Computed properties of ScZn5 (P6/mmm)

This crystal was derived from DyNi5 (P6/mmm) by replacing Dy by Sc, then replacing Ni by Zn.

How was it computed?
The geometry is from PBE (VASP, 450 eV cutoff) under symmetry constraints. Values from the machine-learned potential MACE-MPA-0 follow a separate relaxation.

Computing times, on virtual CPUs of a shared server
Method | k-points | One run
PBE (VASP) | 10×10×10 | 1.7 min on 1 CPU
MACE-MPA-0 | n/a | under 1 s on 1 CPU
One run is the wall time to compute the 6-atom cell from scratch, at fixed geometry with those k-points, plus any analysis of its bands, orbitals and charges, which differs between methods.

The density of states is a broadened average over interpolated bands, and can be 20% or more from the value at the Fermi level itself.

Where are the atoms?
The crystal is hexagonal (P6/mmm). Its primitive cell in extended XYZ format, in Å:
6
Lattice="0 2.592 -4.4894 0 2.592 4.4894 4.1905 0 0" pbc="T T T"
Zn 2.095 1.296 2.245
Zn 0 2.592 1.496
Zn 0 2.592 -1.496
Zn 2.095 1.296 -2.245
Zn 2.095 2.592 0
Sc 0 0 0

What does the calculation predict?
Formation energy (eV/atom): PBE gives −0.198, MACE-MPA-0 gives −0.211
Volume per atom (Å³): PBE gives 16.25, MACE-MPA-0 gives 15.96
Bulk modulus (GPa): MACE-MPA-0 gives 80
Density of states at E_F (states/eV per atom): PBE gives 0.39

It has no band gap in PBE, and the states at the Fermi level are mainly Sc d and Zn p.

What is known of its stability?
At 0 K, MACE-MPA-0 finds no imaginary vibration in a supercell of 48 atoms.